Relaxed structures: Ag4Al3

In Ag4Al3, one Al atom in 15 (site 3 of 3) was replaced by Ni or Sn. All runs used one cell of 35 atoms, in which the atoms and the lattice relaxed.

Ag4Al3 (I4mm), relaxed in r2SCAN:
{"group": "I4mm", "cell": {"a": 2.853, "c": 28.609}, "sites": [["Ag", "2a", 0, 0, 0.001], ["Ag", "2a", 0, 0, 0.2878], ["Ag", "2a", 0, 0, 0.7125], ["Ag", "2a", 0, 0, 0.8633], ["Al", "2a", 0, 0, 0.1433], ["Al", "2a", 0, 0, 0.4314], ["Al", "2a", 0, 0, 0.5725]]}

Ag4Al3 (I4mm), relaxed in PBEsol:
{"group": "I4mm", "cell": {"a": 2.849, "c": 28.152}, "sites": [["Ag", "2a", 0, 0, 0.2883], ["Ag", "2a", 0, 0, 0.7138], ["Ag", "2a", 0, 0, 0.8629], ["Ag", "2a", 0, 0, 0], ["Al", "2a", 0, 0, 0.145], ["Al", "2a", 0, 0, 0.4305], ["Al", "2a", 0, 0, 0.5715]]}

Ag4Al3 (I4mm), relaxed in HSE06:
{"group": "I4mm", "cell": {"a": 2.866, "c": 28.942}, "sites": [["Ag", "2a", 0, 0, 0.0008], ["Ag", "2a", 0, 0, 0.2879], ["Ag", "2a", 0, 0, 0.7126], ["Ag", "2a", 0, 0, 0.8635], ["Al", "2a", 0, 0, 0.1433], ["Al", "2a", 0, 0, 0.4313], ["Al", "2a", 0, 0, 0.5725]]}

Ni substituting for Al (site 3 of 3) in Ag4Al3 (I4mm), 1 in 15, relaxed in r2SCAN:
{"group": "I4", "cell": {"a": 6.347, "c": 28.496}, "sites": [["Ag", "2a", 0, 0, 0.1128], ["Ag", "2a", 0, 0, 0.3986], ["Ag", "2a", 0, 0, 0.536], ["Ag", "2a", 0, 0, 0.6901], ["Ag", "8c", 0.0981, 0.2995, 0.8969], ["Ag", "8c", 0.0982, 0.2987, 0.1883], ["Ag", "8c", 0.0997, 0.2994, 0.6126], ["Ag", "8c", 0.1005, 0.2998, 0.0366], ["Al", "2a", 0, 0, 0.8222], ["Al", "2a", 0, 0, 0.9678], ["Al", "8c", 0.0995, 0.3045, 0.3258], ["Al", "8c", 0.1005, 0.301, 0.4679], ["Al", "8c", 0.1247, 0.309, 0.7562], ["Ni", "2a", 0, 0, 0.2755]]}

Ni substituting for Al (site 3 of 3) in Ag4Al3 (I4mm), 1 in 15, relaxed in PBEsol:
{"group": "I4", "cell": {"a": 6.35, "c": 27.903}, "sites": [["Ag", "2a", 0, 0, 0.1124], ["Ag", "2a", 0, 0, 0.3991], ["Ag", "2a", 0, 0, 0.5365], ["Ag", "2a", 0, 0, 0.689], ["Ag", "8c", 0.098, 0.2984, 0.1873], ["Ag", "8c", 0.0982, 0.2993, 0.8977], ["Ag", "8c", 0.0993, 0.2992, 0.6124], ["Ag", "8c", 0.1005, 0.2998, 0.0371], ["Al", "2a", 0, 0, 0.8228], ["Al", "2a", 0, 0, 0.9686], ["Al", "8c", 0.0993, 0.3037, 0.3264], ["Al", "8c", 0.1003, 0.3009, 0.4688], ["Al", "8c", 0.1249, 0.309, 0.7548], ["Ni", "2a", 0, 0, 0.2742]]}

Ni substituting for Al (site 3 of 3) in Ag4Al3 (I4mm), 1 in 15, relaxed in HSE06:
{"group": "I4", "cell": {"a": 6.38, "c": 28.793}, "sites": [["Ag", "2a", 0, 0, 0.1125], ["Ag", "2a", 0, 0, 0.3984], ["Ag", "2a", 0, 0, 0.5357], ["Ag", "2a", 0, 0, 0.6909], ["Ag", "8c", 0.0968, 0.2995, 0.897], ["Ag", "8c", 0.0989, 0.2994, 0.1879], ["Ag", "8c", 0.0996, 0.2992, 0.6124], ["Ag", "8c", 0.1005, 0.2997, 0.0364], ["Al", "2a", 0, 0, 0.8211], ["Al", "2a", 0, 0, 0.9678], ["Al", "8c", 0.1006, 0.3063, 0.326], ["Al", "8c", 0.1008, 0.301, 0.4679], ["Al", "8c", 0.1294, 0.3124, 0.7563], ["Ni", "2a", 0, 0, 0.2781]]}

Sn substituting for Al (site 3 of 3) in Ag4Al3 (I4mm), 1 in 15, relaxed in r2SCAN:
{"group": "I4", "cell": {"a": 6.423, "c": 28.689}, "sites": [["Ag", "2a", 0, 0, 0.1113], ["Ag", "2a", 0, 0, 0.3995], ["Ag", "2a", 0, 0, 0.5359], ["Ag", "2a", 0, 0, 0.6869], ["Ag", "8c", 0.0996, 0.3, 0.036], ["Ag", "8c", 0.1009, 0.299, 0.6105], ["Ag", "8c", 0.1016, 0.2995, 0.9005], ["Ag", "8c", 0.103, 0.3055, 0.1843], ["Al", "2a", 0, 0, 0.8291], ["Al", "2a", 0, 0, 0.9689], ["Al", "8c", 0.0836, 0.2982, 0.7573], ["Al", "8c", 0.0999, 0.2998, 0.4688], ["Al", "8c", 0.1047, 0.3052, 0.3305], ["Sn", "2a", 0, 0, 0.2568]]}

Sn substituting for Al (site 3 of 3) in Ag4Al3 (I4mm), 1 in 15, relaxed in PBEsol:
{"group": "I4", "cell": {"a": 6.443, "c": 27.975}, "sites": [["Ag", "2a", 0, 0, 0.111], ["Ag", "2a", 0, 0, 0.4002], ["Ag", "2a", 0, 0, 0.5364], ["Ag", "2a", 0, 0, 0.6855], ["Ag", "8c", 0.0995, 0.3, 0.0366], ["Ag", "8c", 0.1009, 0.299, 0.6103], ["Ag", "8c", 0.1018, 0.2992, 0.9013], ["Ag", "8c", 0.1025, 0.3052, 0.1835], ["Al", "2a", 0, 0, 0.8293], ["Al", "2a", 0, 0, 0.9699], ["Al", "8c", 0.0845, 0.2985, 0.7556], ["Al", "8c", 0.0998, 0.2997, 0.4698], ["Al", "8c", 0.1049, 0.3057, 0.3309], ["Sn", "2a", 0, 0, 0.2559]]}

Sn substituting for Al (site 3 of 3) in Ag4Al3 (I4mm), 1 in 15, relaxed in HSE06:
{"group": "I4", "cell": {"a": 6.452, "c": 29.034}, "sites": [["Ag", "2a", 0, 0, 0.1111], ["Ag", "2a", 0, 0, 0.4001], ["Ag", "2a", 0, 0, 0.5358], ["Ag", "2a", 0, 0, 0.6866], ["Ag", "8c", 0.0996, 0.3, 0.0359], ["Ag", "8c", 0.1007, 0.2992, 0.6104], ["Ag", "8c", 0.1017, 0.2995, 0.9009], ["Ag", "8c", 0.1027, 0.3049, 0.1841], ["Al", "2a", 0, 0, 0.8291], ["Al", "2a", 0, 0, 0.969], ["Al", "8c", 0.0822, 0.2985, 0.7571], ["Al", "8c", 0.1002, 0.2996, 0.4689], ["Al", "8c", 0.1052, 0.3046, 0.3307], ["Sn", "2a", 0, 0, 0.2567]]}
